Ir2RhCu21 (P2/m)

This crystal was built from AgCu7 (Pmmm) by replacing 66.7% of the Ag by Ir in an ordered pattern, then replacing Ag by Rh.

Method
We optimised the atoms and lattice with plane-wave r2SCAN, keeping the symmetry. For comparison we relaxed it with the hybrid HSE06, the machine-learned potential PET-OMat-S and the hybrid HSE12.

Computing times, on virtual CPUs of a shared AMD EPYC server
Method | k-points | One run
r2SCAN | 7×5×3 | 3 min on 2 CPUs
r2SCAN+rVV10 | 7×5×3 | 1.8 min on 6 CPUs
HSE06 | 7×5×3 | 2.2 min on 16 CPUs
HSE12 | 7×5×3 | 2.5 min on 16 CPUs
PET-OMat-S | n/a | under 1 s on 1 CPU
One run is the wall time to compute the 24-atom cell from scratch, at fixed geometry with those k-points, plus any analysis of its bands, orbitals and charges, which differs between methods.

HSE06 tends to make a metal's bands too wide and its moments too large, so a GGA is often nearer to measurement. HSE12 tends to make a metal's bands too wide and its moments too large, so a GGA is often nearer to measurement. HSE12 is a refit of the screened hybrid HSE06, with more exact exchange. The density of states is a broadened average over interpolated bands, and can be 20% or more from the value at the Fermi level itself.

Structure
data_Ir2RhCu21
_symmetry_space_group_name_H-M 'P2/m'
_symmetry_Int_Tables_number 10
_cell_length_a 4.422
_cell_length_b 10.299
_cell_length_c 6.248
_cell_angle_alpha 90
_cell_angle_beta 90.25
_cell_angle_gamma 90
loop_
_atom_site_label
_atom_site_fract_x
_atom_site_fract_y
_atom_site_fract_z
Cu1 0.1665 0 0.1667
Cu2 0.5 0 0.5
Cu3 0.1662 0.2434 0.1677
Cu4 0.5 0.2428 0.5
Cu5 0.6666 0.1219 0.1664
Cu6 0 0.1218 0.5
Cu7 0.6641 0.3662 0.1667
Cu8 0 0.3663 0.5
Ir1 0.1619 0.5 0.167
Rh1 0.5 0.5 0.5

Stability
At 0 K, PET-OMat-S finds no imaginary vibration in a supercell of 48 atoms.

Properties
Property | r2SCAN | HSE06 | PET-OMat-S | HSE12
Volume per atom (Å³) | 11.86 | 12.26 | 12.21 | 12.28
Bulk modulus (GPa) | n/a | n/a | 160 | n/a
Density of states within 0.4 eV of E_F (states/eV per atom) | 0.47 | 0.33 | n/a | 0.29

It has no band gap in r2SCAN, and the states at the Fermi level are mainly Ir d, Cu d and Cu s. It has none in HSE06 or HSE12 either.